Relaxed structures: Nb3S5

In Nb3S5, one Nb atom in 12 (site 3 of 6) was replaced by Ti, Zr or Ta. All runs used one cell of 32 atoms, in which the atoms and the lattice relaxed.

Nb3S5 (P1), relaxed in HSE06:
32
Lattice="3.8706 6.8393 -0.0143 2.9032 -4.0295 -7.2691 -4.8031 2.8085 -7.2805" pbc="T T T"
S -0.921 0.953 -13.873
S 2.958 5.068 -12.405
Nb -1.901 0.344 -11.638
S -0.919 2.491 -10.955
S 0.016 5.769 -11.025
Nb 1.032 1.132 -10.213
S 1.986 3.336 -9.529
S -0.805 -0.207 -9.447
Nb 2.952 -1.237 -8.888
Nb 1.034 5.601 -8.901
Nb -1.858 1.949 -8.756
Nb 3.93 1.95 -8.757
S -0.921 4.167 -8.087
S 4.868 4.168 -8.088
S 1.947 0.676 -7.922
S 0.029 7.515 -7.934
Nb 0.988 2.812 -7.284
S -0.923 1.457 -6.554
S 4.866 1.457 -6.555
S 1.965 4.983 -6.606
Nb -1.892 3.598 -5.881
Nb 3.896 3.598 -5.882
S 1 -1.096 -5.115
S 1.972 2.259 -5.123
S -0.918 5.743 -5.128
Nb 0.984 4.374 -4.37
S -0.969 2.96 -3.743
S 1.967 6.522 -3.687
Nb 3.918 5.163 -2.945
S 1.001 0.526 -2.247
S 2.08 3.823 -2.18
Nb 0.003 0.002 -0.002

Nb3S5 (P1), relaxed in HISS:
32
Lattice="3.8589 6.8182 -0.0125 2.8968 -4.0203 -7.2504 -4.7915 2.7996 -7.26" pbc="T T T"
S -0.917 0.944 -13.838
S 2.95 5.051 -12.368
Nb -1.897 0.345 -11.608
S 0.016 5.751 -10.988
S -0.918 2.483 -10.925
Nb 1.027 1.13 -10.189
S 1.978 3.323 -9.498
S -0.806 -0.209 -9.423
Nb 2.947 -1.237 -8.863
Nb 1.032 5.582 -8.874
Nb -1.854 1.942 -8.733
Nb 3.919 1.942 -8.735
S -0.916 4.151 -8.062
S 4.857 4.15 -8.064
S 1.941 0.667 -7.904
S 0.027 7.486 -7.915
Nb -4.789 2.798 -7.258
Nb 0.984 2.797 -7.259
S 1.96 4.964 -6.589
S 4.851 1.45 -6.537
S -0.922 1.45 -6.536
Nb -1.886 3.585 -5.863
Nb 3.887 3.584 -5.864
S 0.997 -1.095 -5.103
S 1.967 2.252 -5.106
S -0.918 5.724 -5.114
Nb 0.98 4.364 -4.359
S -0.966 2.952 -3.726
S 1.959 6.503 -3.677
Nb 3.903 5.15 -2.94
S 0.996 0.525 -2.237
S 2.071 3.811 -2.175

Ti substituting for Nb (site 3 of 6) in Nb3S5 (P1), 1 in 12, relaxed in r2SCAN:
32
Lattice="3.907 6.887 0.0025 2.9289 -4.0747 -7.3426 -4.835 2.8024 -7.3289" pbc="T T T"
S -0.935 0.904 -13.988
S 2.986 5.121 -12.488
Ti -1.914 0.318 -11.742
S 0.054 5.795 -11.101
S -0.92 2.427 -11.042
Nb 1.064 1.107 -10.284
S 2.007 3.328 -9.59
S -0.83 -0.222 -9.549
Nb 2.969 -1.283 -8.955
Nb 1.048 5.621 -8.966
Nb -1.861 1.943 -8.813
Nb 3.972 1.953 -8.823
S -0.911 4.165 -8.149
S 4.916 4.173 -8.139
S 1.985 0.662 -7.987
S 0.048 7.542 -7.972
Nb 1.004 2.803 -7.332
S 1.986 4.992 -6.651
S -0.921 1.446 -6.6
S 4.911 1.458 -6.608
Nb -1.889 3.605 -5.924
Nb 3.929 3.61 -5.916
S -0.925 5.764 -5.157
S 1.026 -1.144 -5.15
S 1.995 2.265 -5.15
Nb 0.992 4.393 -4.401
S -0.973 2.97 -3.765
S 1.988 6.55 -3.701
Nb 3.955 5.192 -2.951
S 1.016 0.516 -2.271
S 2.083 3.852 -2.188
Nb 0.005 -0.004 -0.016

Ti substituting for Nb (site 3 of 6) in Nb3S5 (P1), 1 in 12, relaxed in PBEsol:
32
Lattice="3.8547 6.7695 0.0223 2.89 -4.0265 -7.2473 -4.7782 2.7381 -7.2195" pbc="T T T"
S -0.932 0.88 -13.774
S 2.933 4.962 -12.274
Ti -1.889 0.276 -11.568
S -0.91 2.388 -10.895
S 0.038 5.641 -10.946
Nb 1.056 1.061 -10.138
S 1.985 3.261 -9.467
S -0.794 -0.26 -9.407
Nb 2.926 -1.272 -8.836
Nb 1.026 5.512 -8.829
Nb -1.844 1.879 -8.681
Nb 3.916 1.885 -8.688
S -0.925 4.091 -8.037
S 4.83 4.094 -8.026
S 1.938 0.625 -7.834
S 0.025 7.388 -7.803
Nb 0.981 2.744 -7.221
S -0.918 1.371 -6.481
S 4.84 1.378 -6.486
S 1.958 4.919 -6.538
Nb -1.878 3.53 -5.833
Nb 3.869 3.533 -5.825
S 1.02 -1.107 -5.102
S 1.961 2.176 -5.052
S -0.909 5.686 -5.091
Nb 0.982 4.302 -4.322
S -0.973 2.879 -3.72
S 1.964 6.46 -3.644
Nb 3.915 5.096 -2.895
S 1.012 0.517 -2.257
S 2.086 3.762 -2.136
Nb -0.001 0.001 -0.012

Ti substituting for Nb (site 3 of 6) in Nb3S5 (P1), 1 in 12, relaxed in HSE06:
32
Lattice="3.8799 6.8445 -0.005 2.9062 -4.0402 -7.288 -4.7908 2.7871 -7.2765" pbc="T T T"
S -0.923 0.916 -13.888
S 2.973 5.1 -12.403
Ti -1.899 0.321 -11.658
S -0.909 2.406 -10.963
S 0.057 5.755 -11.036
Nb 1.073 1.101 -10.204
S -0.812 -0.22 -9.479
S 1.995 3.319 -9.529
Nb 2.942 -1.249 -8.903
Nb 1.043 5.613 -8.92
Nb 3.943 1.947 -8.764
Nb -1.846 1.93 -8.747
S -0.901 4.147 -8.1
S 4.879 4.16 -8.093
S 1.972 0.668 -7.915
S 0.051 7.5 -7.901
Nb 1.002 2.797 -7.285
S -0.904 1.441 -6.552
S 4.878 1.455 -6.566
S 1.975 4.973 -6.608
Nb -1.864 3.587 -5.887
Nb 3.907 3.595 -5.884
S 1.02 -1.129 -5.106
S 1.987 2.255 -5.118
S -0.911 5.734 -5.12
Nb 0.988 4.367 -4.372
S -0.964 2.944 -3.749
S 1.979 6.505 -3.678
Nb 3.937 5.155 -2.925
S 1.008 0.517 -2.258
S 2.075 3.823 -2.175
Nb 0.003 0.002 -0.017

Zr substituting for Nb (site 3 of 6) in Nb3S5 (P1), 1 in 12, relaxed in r2SCAN:
32
Lattice="3.9256 6.8886 0.0073 2.9473 -4.0833 -7.3987 -4.8534 2.7954 -7.3731" pbc="T T T"
S -0.885 0.89 -14.152
S 3.056 5.034 -12.628
Zr -1.901 0.317 -11.835
S -0.872 2.498 -11.058
S 0.002 5.755 -11.144
Nb 1.078 1.104 -10.338
S 2.033 3.321 -9.633
S -0.805 -0.235 -9.542
Nb 2.99 -1.292 -9.044
Nb 1.059 5.61 -9.016
Nb -1.857 1.947 -8.856
Nb 4 1.946 -8.876
S -0.898 4.16 -8.184
S 4.952 4.164 -8.181
S 2.014 0.651 -8.046
S 0.049 7.536 -8.046
Nb 1.016 2.791 -7.379
S 4.944 1.456 -6.661
S 1.985 4.978 -6.688
S -0.911 1.44 -6.648
Nb -1.879 3.591 -5.967
Nb 3.935 3.599 -5.954
S 0.94 -1.115 -5.206
S 1.997 2.258 -5.192
S -0.928 5.752 -5.168
Nb 0.995 4.386 -4.424
S -0.983 2.972 -3.787
S 1.978 6.549 -3.709
Nb 3.947 5.194 -2.975
S 1.016 0.509 -2.293
S 2.084 3.851 -2.209
Nb 0.013 -0.014 -0.034

Zr substituting for Nb (site 3 of 6) in Nb3S5 (P1), 1 in 12, relaxed in PBEsol:
32
Lattice="3.8726 6.7707 0.0255 2.9086 -4.0338 -7.303 -4.7944 2.7316 -7.263" pbc="T T T"
S -0.878 0.869 -13.941
S 3.005 4.876 -12.416
Zr -1.877 0.275 -11.657
S -0.015 5.597 -10.989
S -0.86 2.461 -10.911
Nb 1.071 1.059 -10.189
S 2.012 3.254 -9.51
S -0.765 -0.272 -9.394
Nb 2.947 -1.281 -8.924
Nb 1.039 5.5 -8.88
Nb -1.838 1.884 -8.726
Nb 3.944 1.878 -8.742
S -0.911 4.087 -8.073
S 4.864 4.087 -8.067
S 1.969 0.615 -7.892
S 0.028 7.384 -7.88
Nb 0.993 2.732 -7.268
S 1.957 4.905 -6.575
S -0.907 1.365 -6.53
S 4.875 1.378 -6.54
Nb -1.867 3.517 -5.878
Nb 3.878 3.523 -5.861
S 0.936 -1.076 -5.158
S 1.963 2.17 -5.094
S -0.913 5.674 -5.102
Nb 0.983 4.295 -4.346
S -0.985 2.882 -3.743
S 1.955 6.459 -3.655
Nb 3.909 5.096 -2.922
S 1.012 0.51 -2.279
S 2.086 3.762 -2.158
Nb 0.008 -0.006 -0.031

Zr substituting for Nb (site 3 of 6) in Nb3S5 (P1), 1 in 12, relaxed in HSE06:
32
Lattice="3.8977 6.8466 0.0007 2.9254 -4.0509 -7.3439 -4.8091 2.7798 -7.3188" pbc="T T T"
S -0.87 0.9 -14.051
S 3.046 5.009 -12.543
Zr -1.882 0.319 -11.748
S 0.005 5.713 -11.077
S -0.857 2.482 -10.974
Nb 1.087 1.097 -10.253
S 2.021 3.31 -9.571
S -0.786 -0.234 -9.467
Nb 2.963 -1.261 -8.989
Nb 1.053 5.601 -8.969
Nb -1.843 1.934 -8.789
Nb 3.97 1.937 -8.815
S -0.887 4.141 -8.134
S 4.913 4.149 -8.134
S 2.002 0.654 -7.971
S 0.051 7.493 -7.972
Nb 1.013 2.783 -7.331
S -0.895 1.433 -6.6
S 4.913 1.453 -6.618
S 1.972 4.957 -6.643
Nb -1.855 3.572 -5.931
Nb 3.912 3.583 -5.919
S 0.932 -1.1 -5.163
S 1.987 2.247 -5.158
S -0.916 5.721 -5.129
Nb 0.988 4.359 -4.393
S -0.977 2.947 -3.77
S 1.969 6.503 -3.685
Nb 3.931 5.156 -2.949
S 1.009 0.51 -2.28
S 2.076 3.824 -2.194
Nb 0.012 -0.007 -0.036

Ta substituting for Nb (site 3 of 6) in Nb3S5 (P1), 1 in 12, relaxed in r2SCAN:
32
Lattice="3.8996 6.8825 -0.0053 2.9251 -4.0647 -7.3266 -4.8424 2.8184 -7.3311" pbc="T T T"
S -0.933 0.938 -13.964
S 2.967 5.099 -12.475
Ta -1.92 0.343 -11.731
S 0.026 5.807 -11.095
S -0.933 2.488 -11.042
Nb 1.041 1.129 -10.294
S 1.997 3.343 -9.591
S -0.826 -0.214 -9.53
Nb 2.969 -1.274 -8.945
Nb 1.036 5.609 -8.945
Nb -1.878 1.955 -8.817
Nb 3.961 1.957 -8.821
S -0.928 4.179 -8.139
S 4.905 4.181 -8.142
S 1.963 0.67 -7.992
S 0.03 7.552 -7.984
Nb 0.994 2.816 -7.332
Nb 6.823 2.815 -7.33
S 1.982 5.001 -6.65
S -0.936 1.457 -6.601
S 4.895 1.455 -6.603
Nb -1.906 3.614 -5.916
Nb 3.927 3.611 -5.923
S 1.016 -1.111 -5.155
S 1.987 2.271 -5.155
S -0.924 5.773 -5.164
Nb 0.993 4.402 -4.402
S -0.971 2.981 -3.762
S 1.986 6.559 -3.707
Nb 3.949 5.196 -2.956
S 1.008 0.526 -2.254
S 2.087 3.848 -2.192

Ta substituting for Nb (site 3 of 6) in Nb3S5 (P1), 1 in 12, relaxed in PBEsol:
32
Lattice="3.8534 6.7628 0.0159 2.8896 -4.0162 -7.2378 -4.7869 2.748 -7.2232" pbc="T T T"
S -0.922 0.908 -13.769
S 2.927 4.933 -12.273
Ta -1.896 0.297 -11.562
S -0.918 2.444 -10.894
S 0.008 5.64 -10.943
Nb 1.037 1.078 -10.149
S 1.983 3.27 -9.469
S -0.784 -0.259 -9.385
Nb 2.929 -1.264 -8.832
Nb 1.018 5.502 -8.816
Nb -1.855 1.885 -8.687
Nb 3.913 1.887 -8.689
S -0.938 4.1 -8.032
S 4.827 4.101 -8.032
S 1.924 0.631 -7.843
S 0.013 7.393 -7.817
Nb 0.975 2.752 -7.222
Nb 6.736 2.751 -7.22
S -0.929 1.377 -6.485
S 4.835 1.375 -6.486
S 1.958 4.923 -6.54
Nb -1.892 3.533 -5.831
Nb 3.872 3.531 -5.835
S 1.006 -1.075 -5.11
S 1.957 2.179 -5.059
S -0.909 5.689 -5.098
Nb 0.984 4.308 -4.324
S -0.971 2.888 -3.719
S 1.965 6.464 -3.65
Nb 3.912 5.095 -2.901
S 1.006 0.523 -2.243
S 2.092 3.755 -2.14

Ta substituting for Nb (site 3 of 6) in Nb3S5 (P1), 1 in 12, relaxed in HSE06:
32
Lattice="3.8697 6.8376 -0.0134 2.9037 -4.0302 -7.2689 -4.8045 2.8083 -7.2801" pbc="T T T"
S -0.923 0.952 -13.865
S 2.95 5.072 -12.395
Ta -1.904 0.348 -11.638
S -0.922 2.487 -10.96
S 0.016 5.769 -11.025
Nb 1.036 1.129 -10.215
S -0.806 -0.208 -9.451
S 1.983 3.334 -9.529
Nb 2.949 -1.239 -8.889
Nb 1.031 5.601 -8.899
Nb -1.865 1.947 -8.753
Nb 3.929 1.949 -8.759
S -0.922 4.165 -8.087
S 4.865 4.166 -8.09
S 1.946 0.676 -7.923
S 0.025 7.512 -7.924
Nb 2.901 -4.028 -7.271
Nb 0.987 2.811 -7.284
S -0.925 1.455 -6.553
S 4.861 1.453 -6.557
S 1.966 4.982 -6.607
Nb -1.89 3.598 -5.879
Nb 3.897 3.595 -5.886
S 1.006 -1.095 -5.114
S 1.973 2.257 -5.123
S -0.915 5.743 -5.129
Nb 0.986 4.373 -4.37
S -0.968 2.957 -3.744
S 1.97 6.519 -3.687
Nb 3.919 5.16 -2.936
S 1 0.526 -2.243
S 2.079 3.821 -2.178

Ta substituting for Nb (site 3 of 6) in Nb3S5 (P1), 1 in 12, relaxed in HISS:
32
Lattice="3.8581 6.8169 -0.0118 2.8971 -4.0209 -7.2498 -4.7929 2.7997 -7.2595" pbc="T T T"
S -0.919 0.945 -13.83
S 2.942 5.055 -12.358
Ta -1.899 0.349 -11.613
S 0.019 5.753 -10.988
S -0.923 2.478 -10.93
Nb 1.031 1.127 -10.191
S 1.975 3.322 -9.496
S -0.809 -0.208 -9.43
Nb 2.944 -1.239 -8.865
Nb 1.03 5.581 -8.87
Nb -1.861 1.941 -8.729
Nb 3.918 1.941 -8.735
S -0.918 4.15 -8.063
S 4.854 4.15 -8.066
S 1.94 0.667 -7.905
S 0.023 7.485 -7.904
Nb 0.983 2.796 -7.258
Nb 6.751 2.794 -7.258
S 1.962 4.962 -6.589
S -0.924 1.448 -6.535
S 4.847 1.445 -6.538
Nb -1.883 3.586 -5.862
Nb 3.888 3.581 -5.869
S 1.004 -1.095 -5.101
S 1.969 2.251 -5.106
S -0.914 5.724 -5.116
Nb 0.981 4.363 -4.358
S -0.965 2.949 -3.728
S 1.961 6.501 -3.676
Nb 3.904 5.149 -2.93
S 0.996 0.525 -2.232
S 2.071 3.808 -2.172
